Relaxed structures: Ga2PAs

In Ga2PAs, one As atom in 8 (site 2 of 2) was replaced by Si or S. All runs used one cell of 32 atoms, in which the atoms and the lattice relaxed.

Si substituting for As (site 2 of 2) in Ga2PAs (R3m), 1 in 8, relaxed in LDA:
{"group": "R3m", "cell": {"a": 7.75, "c": 38.2}, "sites": [["As", "3a", 0, 0, 0.4987], ["As", "9b", 0.0026, 0.5013, 0.251], ["As", "9b", 0.1675, 0.335, 0.8318], ["Ga", "3a", 0, 0, 0.1891], ["Ga", "3a", 0, 0, 0.4351], ["Ga", "3a", 0, 0, 0.6878], ["Ga", "3a", 0, 0, 0.9397], ["Ga", "9b", 0.0005, 0.5002, 0.4351], ["Ga", "9b", 0.0085, 0.5043, 0.9402], ["Ga", "9b", 0.1668, 0.3336, 0.0208], ["Ga", "9b", 0.1672, 0.3345, 0.521], ["P", "3a", 0, 0, 0.0009], ["P", "3a", 0, 0, 0.7488], ["P", "9b", 0.0002, 0.5001, 0.7488], ["P", "9b", 0.1672, 0.3344, 0.3345], ["Si", "3a", 0, 0, 0.2503]]}

S substituting for As (site 2 of 2) in Ga2PAs (R3m), 1 in 8, relaxed in LDA (doubtful):
{"group": "R3m", "cell": {"a": 7.795, "c": 38.038}, "sites": [["As", "3a", 0, 0, 0.0016], ["As", "9b", 0.0001, 0.5, 0.0009], ["As", "9b", 0.0025, 0.5013, 0.2493], ["Ga", "3a", 0, 0, 0.0656], ["Ga", "3a", 0, 0, 0.3125], ["Ga", "3a", 0, 0, 0.5594], ["Ga", "3a", 0, 0, 0.8129], ["Ga", "9b", 0.0009, 0.5004, 0.0652], ["Ga", "9b", 0.004, 0.502, 0.5598], ["Ga", "9b", 0.1669, 0.3339, 0.1457], ["Ga", "9b", 0.1672, 0.3343, 0.6462], ["P", "3a", 0, 0, 0.4983], ["P", "3a", 0, 0, 0.751], ["P", "9b", 0.1667, 0.3334, 0.0843], ["P", "9b", 0.1677, 0.3353, 0.832], ["S", "3a", 0, 0, 0.2485]]}
